Computed properties of PbSn4Te5 (R-3m)

The starting structure is a guess, made by putting other elements into another crystal's structure, and relaxing or resizing it with learned potentials.

How was it computed?
We optimised the atoms and lattice with plane-wave r2SCAN in VASP, keeping the symmetry. We then ran the hybrid HSE06 (VASP) on the result. For comparison we relaxed it with PBEsol (VASP).

Computing times, on virtual CPUs of a shared AMD EPYC server
Method | k-points | One run
r2SCAN (VASP) | 6×6×6 | 2.9 min on 6 CPUs
PBEsol (VASP) | 6×6×6 | 4.9 min on 2 CPUs
TM (VASP) | 6×6×6 | 2.9 min on 8 CPUs
HSE06 (VASP) | 4×4×4 | 22 min on 16 CPUs
One run is the wall time to compute the 10-atom cell from scratch, at fixed geometry with those k-points, plus any analysis of its bands, orbitals and charges, which differs between methods.

Spin-orbit coupling is left out of the properties listed below, though the crystal holds Pb and Te.

What does the calculation predict?
Property | r2SCAN | HSE06 | PBEsol
Band gap (eV) | 0.31 | 0.41 | 0.00
Formation energy (eV/atom) | −0.311 | n/a | −0.307
Volume per atom (Å³) | 32.88 | n/a | 31.57

In r2SCAN the gap is direct; the valence edge is mainly Te p and Sn s; the conduction edge is mainly Sn p and Te s.

What has been measured?
A sample of this composition has been made, with a cell that fits Fm-3m (Mazur et al., 2019).

What is known of its stability?
At 0 K, the machine-learned potential PET-MAD-S 1.6 finds no imaginary vibration in a supercell of 40 atoms.

Where are the atoms?
The crystal is trigonal (R-3m). Its primitive cell in fractional coordinates:
a, b, c = 4.53, 4.53, 18.687 Å; α, β, γ = 96.96°, 96.96°, 60°
Sn 0.1997 0.1997 0.599
Sn 0.8003 0.8003 0.401
Sn 0.4011 0.4011 0.2033
Sn 0.5989 0.5989 0.7967
Te 0.5 0.5 0.5
Te 0.1008 0.1008 0.3023
Te 0.8992 0.8992 0.6977
Te 0.2983 0.2983 0.8949
Te 0.7017 0.7017 0.1051
Pb 0 0 0

Sn has 6 Te at 3.18 to 3.19 Å.